Computed properties of NiIrCu6 (P4/mmm)

This crystal was modelled from PtCu3 (Pm-3m) by replacing 50% of the Pt by Ni in an ordered pattern, then replacing Pt by Ir.

How was it computed?
r2SCAN: meta-GGA DFT (VASP), gave the structure
HSE06: hybrid DFT (VASP), at the r2SCAN geometry
PET-OMat-S: machine-learned potential, relaxed for itself
HSEsol: hybrid DFT (VASP), at the r2SCAN geometry

Computing times, on virtual CPUs of a shared Intel Xeon server
Method | k-points | One run
r2SCAN (VASP) | 8×8×11 | not given
r2SCAN (GPAW) | 8×8×11 | 3 min on 8 CPUs
MS-B86bl (VASP) | 8×8×11 | not given
HSE06 (VASP) | 6×6×10 | not given
HSEsol (VASP) | 6×6×10 | not given
PET-OMat-S | n/a | under 1 s on 1 CPU
One run is the wall time to compute the 8-atom cell from scratch, at fixed geometry with those k-points, plus any analysis of its bands, orbitals and charges, which differs between methods. HSE06 (VASP) takes its exact exchange from every second k-point along each axis. HSEsol (VASP) takes its exact exchange from every second k-point along each axis.

The properties listed below are for a state with no moment on Ni. HSE06 tends to make a metal's bands too wide and its moments too large, so a GGA is often nearer to measurement. HSEsol tends to make a metal's bands too wide and its moments too large, so a GGA is often nearer to measurement. HSEsol is HSE06's screened hybrid on PBEsol in place of PBE. The density of states is a broadened average over interpolated bands, and can be 20% or more from the value at the Fermi level itself.

Where are the atoms?
The crystal is tetragonal (P4/mmm). Its primitive cell in fractional coordinates:
a, b, c = 5.159, 5.159, 3.536 Å; α, β, γ = 90°, 90°, 90°
Cu 0.5 0 0
Cu 0 0.5 0
Cu 0.757 0.243 0.5
Cu 0.243 0.757 0.5
Cu 0.757 0.757 0.5
Cu 0.243 0.243 0.5
Ni 0 0 0
Ir 0.5 0.5 0

What does the calculation predict?
Formation energy (eV/atom): r2SCAN gives 0.078, PET-OMat-S gives 0.068
Volume per atom (Å³): r2SCAN gives 11.76, PET-OMat-S gives 12.08
Bulk modulus (GPa): PET-OMat-S gives 172
Density of states at E_F (states/eV per atom): r2SCAN gives 0.70, HSE06 gives 0.40, HSEsol gives 0.41

It has no band gap in r2SCAN, and the states at the Fermi level are mainly Cu d, Ir d and Ni d. It has none in HSE06 or HSEsol either.

What is known of its stability?
At 0 K, PET-OMat-S finds no imaginary vibration in a supercell of 64 atoms. In r2SCAN it is unstable against its elements.